Crystal record: Cd3Au2Zn (P4/mmm)

Cd3Au2Zn was derived from Mg3Au2Zn (P4/mmm) by replacing Mg by Cd.

We optimised the atoms and lattice with plane-wave r2SCAN in our DFT code, keeping the symmetry. For comparison we relaxed it with PBEsol (our DFT code).

Computing times, on virtual CPUs of a shared AMD EPYC server
Method | k-points | One run
r2SCAN (our DFT code) | 11×11×4 | 52 s on 1 CPU
PBEsol (our DFT code) | 11×11×4 | 26 s on 1 CPU
v2-sregTM (VASP) | 11×11×4 | not given
LAK (VASP) | 11×11×4 | not given
HSE06 (our DFT code) | 9×9×3 | 36 s on 4 CPUs
One run is the wall time to compute the 6-atom cell from scratch, at fixed geometry with those k-points, plus any analysis of its bands, orbitals and charges, which differs between methods.

The plasma energy is the unscreened one, from the bands' slopes on the Fermi surface, which was sampled on a fine grid of its own, and not on the k-mesh. It is not the plasmon's energy, which is shifted by transitions between bands. Among metals that have been measured, Drude fits to optical data mostly come within 10% of such values for simple and noble metals. They are up to about 40% lower for transition metals and their compounds, and lower still for strongly correlated ones. The mean over directions is a root mean square. Spin-orbit coupling can matter with Au: in tests on metals with 5d elements, it lowered the plasma energy by 5% typically and 17% at most. The product ρλ of resistivity and mean free path follows from the Fermi surface alone, which was sampled on a fine grid of its own, and not on the k-mesh. It assumes one mean free path λ for all electrons, and gives neither ρ nor λ by itself. The smaller it is, the less resistivity a thin film's or wire's surfaces add. As a guide to real films it is rough: among metals that have been measured, fits to resistivity against thickness match it for some, and are larger for most, at times tenfold. The mean over directions is a harmonic one. Spin-orbit coupling can matter with Au: in tests on W and Pt, it raised ρλ by 10 to 25%. The k-mesh alone can make changes of about 3% in the density of states, so its trend here is hardly resolved.

The crystal is tetragonal, P4/mmm (No. 123), with a = 3.568 Å, c = 8.807 Å. Its sites are Cd 1a (0, 0, 0), 2g (0, 0, 0.337); Zn 1d (1/2, 1/2, 1/2); Au 2h (1/2, 1/2, 0.174).

Formation energy (eV/atom): r2SCAN gives −0.119, PBEsol gives −0.108
Volume per atom (Å³): r2SCAN gives 18.68, PBEsol gives 18.12
Drude plasma energy (mean over directions), in eV: r2SCAN gives 7.81, PBEsol gives 7.68
Resistivity times mean free path, ρλ (mean over directions), in 10⁻¹⁶ Ω m²: r2SCAN gives 10.8, PBEsol gives 10.9

It has no band gap in r2SCAN. It has none in HSE06 either. BLYP in the program VASP disagrees on the volume per atom, giving 22.23 Å³.

At 0 K, PBEsol finds an imaginary vibration in a supercell of 192 atoms, which may only come from too few k-points, though PBEsol in the program VASP finds no imaginary vibration at the zone centre.